Relaxed structures: AgGaOS

In AgGaOS, every Ag atom was replaced by Na, Cu or Au. Each began in the structure of AgGaOS, and the atoms and the lattice relaxed within its symmetry.

AuGaOS (P3m1), held on the lattice of AgGaOS, relaxed in PBEsol (VASP):
{"group": "P3m1", "cell": {"a": 3.35, "c": 6.692}, "sites": [["Au", "1a", 0, 0, 0.0542], ["Ga", "1b", "1/3", "2/3", 0.4819], ["O", "1a", 0, 0, 0.4032], ["S", "1b", "1/3", "2/3", 0.8213]]}
